Sr4CrMoO8 (Cmmm)

Sr4CrMoO8 was derived from Sr2MoO4 (I4/mmm) by replacing 50% of the Mo by Cr in an ordered pattern.

Structure relaxed by r2SCAN in our DFT code. Relaxed separately: PBEsol (our DFT code) and the machine-learned potential PET-OMat-S.

Computing times, on virtual CPUs of a shared AMD EPYC server
Method | k-points | One run
r2SCAN (our DFT code) | 6×6×6 | 2.2 min on 1 CPU
r2SCAN (VASP) | 6×6×6 | not given
PBEsol (our DFT code) | 6×6×6 | 1.8 min on 1 CPU
v2-sregTM (VASP) | 6×6×6 | not given
rSCAN (VASP) | 6×6×6 | not given
PET-OMat-S | n/a | under 1 s on 1 CPU
PBEsol+DMFT (w2dynamics) | 8×6×8 | not given
One run is the wall time to compute the 14-atom cell from scratch, at fixed geometry with those k-points, plus any analysis of its bands, orbitals and charges, which differs between methods. DMFT's k-points and times are for primitive cells, which can have fewer atoms, and one run covers its bands and all the iterations of its loop.

r2SCAN tends to overstate a metal's moments. r2SCAN often misses the gap of magnetic compounds like this one. The density of states is a broadened average over interpolated bands, and can be 20% or more from the value at the Fermi level itself. Bulk Sr4CrMoO8 was computed with parallel spins. At its relaxed geometry under PBEsol, the lower of two antiparallel starts ends about 25 meV per magnetic atom higher, and no other order was tried. That test may not hold for r2SCAN, which finds much larger moments.

Property | r2SCAN | PBEsol | PET-OMat-S
Formation energy (eV/atom) | −2.841 | n/a | n/a
Spin moment per atom (μB) | 0.26 | 0.14 | n/a
Volume per atom (Å³) | 13.61 | n/a | 14.18
Density of states within 0.4 eV of E_F (states/eV per atom) | 0.19 | 0.28 | n/a

It has no band gap in r2SCAN, and the states at the Fermi level are mainly Mo d and O p. The hybrid HSE06 in our DFT code has no result, as its electronic state failed the program's own checks. The hybrid HSE06 in the program VASP has no result, as it failed a test of convergence. Dynamical mean-field theory (PBEsol+DMFT in w2dynamics; U = 5.7 eV and J = 0.7 eV on Cr d; U = 3.7 eV and J = 0.53 eV on Mo d; a static U of 8 eV on O p) describes the paramagnet at 600 K. Such results depend on U and J, and some true Mott insulators stay metals. The paramagnet is a bad metal, in which d electrons of Cr and Mo scatter too strongly to form quasiparticles, so it has no mass enhancement. It has unscreened d moments of up to 2.8 μB.

At 0 K, PBEsol finds no imaginary vibration at the zone centre, though PET-OMat-S finds it unstable, with imaginary vibration at the zone centre (down to 316i cm⁻¹).

data_Sr4CrMoO8
_symmetry_space_group_name_H-M 'Cmmm'
_symmetry_Int_Tables_number 65
_cell_length_a 5.461
_cell_length_b 12.667
_cell_length_c 5.511
_cell_angle_alpha 90
_cell_angle_beta 90
_cell_angle_gamma 90
loop_
_atom_site_label
_atom_site_fract_x
_atom_site_fract_y
_atom_site_fract_z
O1 0.2522 0 0.2495
O2 0 0.1593 0
O3 0 0.3403 0.5
Sr1 0 0.352 0
Sr2 0 0.1449 0.5
Cr1 0 0 0
Mo1 0 0.5 0.5